Relaxed structures: CuCd2GaSe4

Biaxial strain was applied to CuCd2GaSe4 in the (110) plane. Positive strain is tensile. The atoms and the rest of the lattice relaxed, so that the only stress is the imposed one.

CuCd2GaSe4 (I-4), relaxed in LDA (CP2K):
{"group": "I-4", "cell": {"a": 5.81, "c": 11.421}, "sites": [["Cd", "2b", 0, 0, 0.5], ["Cd", "2d", 0, 0.5, 0.75], ["Cu", "2a", 0, 0, 0], ["Ga", "2c", 0, 0.5, 0.25], ["Se", "8g", 0.2164, 0.2476, 0.1227]]}

CuCd2GaSe4 (I-4), -1.2% biaxial strain in the (110) plane, relaxed in HSE06 (our DFT code):
{"group": "C2", "cell": {"a": 8.245, "b": 11.516, "c": 5.892, "beta": 134.32}, "sites": [["Cd", "2a", 0, 0.4981, 0], ["Cd", "2b", 0, 0.2483, 0.5], ["Cu", "2a", 0, 0.9991, 0], ["Ga", "2b", 0, 0.7498, 0.5], ["Se", "4c", 0.2183, 0.8765, 0.4698], ["Se", "4c", 0.2469, 0.6259, 0.9644]]}

CuCd2GaSe4 (I-4), -1.2% biaxial strain in the (110) plane, relaxed in PBEsol (our DFT code):
{"group": "C2", "cell": {"a": 8.171, "b": 11.352, "c": 5.845, "beta": 134.31}, "sites": [["Cd", "2a", 0, 0.498, 0], ["Cd", "2b", 0, 0.2483, 0.5], ["Cu", "2a", 0, 0.9988, 0], ["Ga", "2b", 0, 0.7497, 0.5], ["Se", "4c", 0.2169, 0.8787, 0.4641], ["Se", "4c", 0.2484, 0.1239, 0.0322]]}

CuCd2GaSe4 (I-4), -1.2% biaxial strain in the (110) plane, relaxed in r2SCAN (our DFT code):
{"group": "C2", "cell": {"a": 8.232, "b": 11.425, "c": 5.886, "beta": 134.31}, "sites": [["Cd", "2a", 0, 0.4979, 0], ["Cd", "2b", 0, 0.2482, 0.5], ["Cu", "2a", 0, 0.999, 0], ["Ga", "2b", 0, 0.7498, 0.5], ["Se", "4c", 0.2161, 0.8776, 0.4654], ["Se", "4c", 0.2491, 0.6249, 0.9644]]}

CuCd2GaSe4 (I-4), -2.4% biaxial strain in the (110) plane, relaxed in HSE06 (our DFT code):
{"group": "C2", "cell": {"a": 8.145, "b": 11.377, "c": 5.889, "beta": 133.64}, "sites": [["Cd", "2a", 0, 0.4963, 0], ["Cd", "2b", 0, 0.2464, 0.5], ["Cu", "2a", 0, 0.9976, 0], ["Ga", "2b", 0, 0.7496, 0.5], ["Se", "4c", 0.219, 0.878, 0.4697], ["Se", "4c", 0.2467, 0.6269, 0.9634]]}

CuCd2GaSe4 (I-4), -2.4% biaxial strain in the (110) plane, relaxed in PBEsol (our DFT code):
{"group": "C2", "cell": {"a": 8.072, "b": 11.214, "c": 5.842, "beta": 133.59}, "sites": [["Cd", "2a", 0, 0.4957, 0], ["Cd", "2b", 0, 0.2463, 0.5], ["Cu", "2a", 0, 0.9977, 0], ["Ga", "2b", 0, 0.7494, 0.5], ["Se", "4c", 0.2174, 0.8802, 0.4638], ["Se", "4c", 0.2493, 0.1252, 0.0332]]}

CuCd2GaSe4 (I-4), -2.4% biaxial strain in the (110) plane, relaxed in r2SCAN (our DFT code):
{"group": "C2", "cell": {"a": 8.132, "b": 11.286, "c": 5.883, "beta": 133.59}, "sites": [["Cd", "2a", 0, 0.4953, 0], ["Cd", "2b", 0, 0.2462, 0.5], ["Cu", "2a", 0, 0.9981, 0], ["Ga", "2b", 0, 0.7495, 0.5], ["Se", "4c", 0.2164, 0.8792, 0.4647], ["Se", "4c", 0.2481, 0.6262, 0.9634]]}

CuCd2GaSe4 (I-4), -3.6% biaxial strain in the (110) plane, relaxed in HSE06 (our DFT code):
{"group": "C2", "cell": {"a": 8.044, "b": 11.237, "c": 5.886, "beta": 132.93}, "sites": [["Cd", "2a", 0, 0.4942, 0], ["Cd", "2b", 0, 0.2445, 0.5], ["Cu", "2a", 0, 0.9963, 0], ["Ga", "2b", 0, 0.7492, 0.5], ["Se", "4c", 0.2195, 0.8797, 0.4694], ["Se", "4c", 0.2462, 0.6282, 0.9627]]}

CuCd2GaSe4 (I-4), -3.6% biaxial strain in the (110) plane, relaxed in PBEsol (our DFT code):
{"group": "C2", "cell": {"a": 7.973, "b": 11.076, "c": 5.842, "beta": 132.84}, "sites": [["Cd", "2a", 0, 0.493, 0], ["Cd", "2b", 0, 0.2441, 0.5], ["Cu", "2a", 0, 0.9967, 0], ["Ga", "2b", 0, 0.7491, 0.5], ["Se", "4c", 0.2179, 0.8819, 0.4634], ["Se", "4c", 0.2498, 0.6266, 0.9659]]}

CuCd2GaSe4 (I-4), -3.6% biaxial strain in the (110) plane, relaxed in r2SCAN (our DFT code):
{"group": "C2", "cell": {"a": 8.032, "b": 11.147, "c": 5.881, "beta": 132.84}, "sites": [["Cd", "2a", 0, 0.4928, 0], ["Cd", "2b", 0, 0.2435, 0.5], ["Cu", "2a", 0, 0.9971, 0], ["Ga", "2b", 0, 0.7496, 0.5], ["Se", "4c", 0.2173, 0.8809, 0.4643], ["Se", "4c", 0.247, 0.6276, 0.962]]}

CuCd2GaSe4 (I-4), -3.6% biaxial strain in the (110) plane, relaxed in LDA (CP2K):
{"group": "C2", "cell": {"a": 7.92, "b": 11.01, "c": 5.804, "beta": 132.84}, "sites": [["Cd", "2a", 0, 0.493, 0], ["Cd", "2b", 0, 0.2443, 0.5], ["Cu", "2a", 0, 0.9966, 0], ["Ga", "2b", 0, 0.749, 0.5], ["Se", "4c", 0.2178, 0.882, 0.4633], ["Se", "4c", 0.2499, 0.1265, 0.0337]]}

CuCd2GaSe4 (I-4), -3.6% biaxial strain in the (110) plane, other dimensions held, relaxed in HSE06 (our DFT code):
{"group": "C2", "cell": {"a": 8.044, "b": 11.237, "c": 5.795, "beta": 133.95}, "sites": [["Cd", "2a", 0, 0.5035, 0], ["Cd", "2b", 0, 0.2536, 0.5], ["Cu", "2a", 0, 0.0019, 0], ["Ga", "2b", 0, 0.75, 0.5], ["Se", "4c", 0.2168, 0.8737, 0.9643], ["Se", "4c", 0.2493, 0.1218, 0.468]]}

CuCd2GaSe4 (I-4), -3.6% biaxial strain in the (110) plane, other dimensions held, relaxed in PBEsol (our DFT code):
{"group": "C2", "cell": {"a": 7.973, "b": 11.076, "c": 5.744, "beta": 133.95}, "sites": [["Cd", "2a", 0, 0.4959, 0], ["Cd", "2b", 0, 0.2464, 0.5], ["Cu", "2a", 0, 0.9985, 0], ["Ga", "2b", 0, 0.7499, 0.5], ["Se", "4c", 0.2173, 0.8799, 0.463], ["Se", "4c", 0.2491, 0.1247, 0.0328]]}

CuCd2GaSe4 (I-4), -3.6% biaxial strain in the (110) plane, other dimensions held, relaxed in r2SCAN (our DFT code):
{"group": "C2", "cell": {"a": 8.032, "b": 11.147, "c": 5.787, "beta": 133.95}, "sites": [["Cd", "2a", 0, 0.4957, 0], ["Cd", "2b", 0, 0.2461, 0.5], ["Cu", "2a", 0, 0.9987, 0], ["Ga", "2b", 0, 0.7501, 0.5], ["Se", "4c", 0.2164, 0.8791, 0.4636], ["Se", "4c", 0.2487, 0.6256, 0.964]]}
